Relaxed structures: Cu2ClI

In Cu2ClI, every Cu atom was replaced by Li, Ag or Au. Each began in the structure of Cu2ClI, and the atoms and the lattice relaxed within its symmetry.

Li2ClI (P3m1), relaxed in PBEsol (VASP):
{"group": "P3m1", "cell": {"a": 4.198, "c": 6.725}, "sites": [["Cl", "1a", 0, 0, 0.4926], ["I", "1c", "2/3", "1/3", 0.0022], ["Li", "1a", 0, 0, 0.837], ["Li", "1c", "2/3", "1/3", 0.4182]]}
